Relaxed structures: Ge5SiC4

In Ge5SiC4, every Ge atom was replaced by Sn or Pb. Each began in the structure of Ge5SiC4, and the atoms and the lattice relaxed within its symmetry.

Ge5SiC4 (Cm), unstable to distortion according to a learned potential, relaxed in PBEsol (GPAW):
{"group": "Cm", "cell": {"a": 9.689, "b": 3.177, "c": 9.552, "beta": 107.96}, "sites": [["C", "2a", 0.1896, 0, 0.9673], ["C", "2a", 0.225, 0, 0.827], ["C", "2a", 0.3774, 0, 0.826], ["C", "2a", 0.4118, 0, 0.6848], ["Ge", "2a", 0.0751, 0.5, 0.4271], ["Ge", "2a", 0.1209, 0.5, 0.7027], ["Ge", "2a", 0.2466, 0.5, 0.1173], ["Ge", "2a", 0.354, 0.5, 0.5362], ["Ge", "2a", 0.4813, 0.5, 0.9492], ["Si", "2a", 0.0185, 0, 0.2124]]}

Ge5SiC4 (Cm), unstable to distortion according to a learned potential, relaxed in r2SCAN (VASP):
{"group": "Cm", "cell": {"a": 9.902, "b": 3.224, "c": 9.355, "beta": 109.64}, "sites": [["C", "2a", 0.1875, 0, 0.9667], ["C", "2a", 0.2233, 0, 0.8223], ["C", "2a", 0.3774, 0, 0.8297], ["C", "2a", 0.4123, 0, 0.6848], ["Ge", "2a", 0.0907, 0.5, 0.4254], ["Ge", "2a", 0.1169, 0.5, 0.7014], ["Ge", "2a", 0.2427, 0.5, 0.1168], ["Ge", "2a", 0.36, 0.5, 0.5351], ["Ge", "2a", 0.4835, 0.5, 0.9513], ["Si", "2a", 0.0057, 0, 0.2166]]}

Sn5SiC4 (Cm), relaxed in PBEsol (GPAW):
{"group": "Cm", "cell": {"a": 10.369, "b": 3.491, "c": 9.852, "beta": 108.53}, "sites": [["C", "2a", 0.0975, 0.5, 0.3061], ["C", "2a", 0.1334, 0.5, 0.1769], ["C", "2a", 0.2733, 0.5, 0.1723], ["C", "2a", 0.3108, 0.5, 0.0434], ["Si", "2a", 0.3456, 0.5, 0.7172], ["Sn", "2a", 0.0166, 0, 0.025], ["Sn", "2a", 0.0205, 0.5, 0.6408], ["Sn", "2a", 0.1812, 0, 0.4696], ["Sn", "2a", 0.2323, 0, 0.8839], ["Sn", "2a", 0.3889, 0, 0.3149]]}
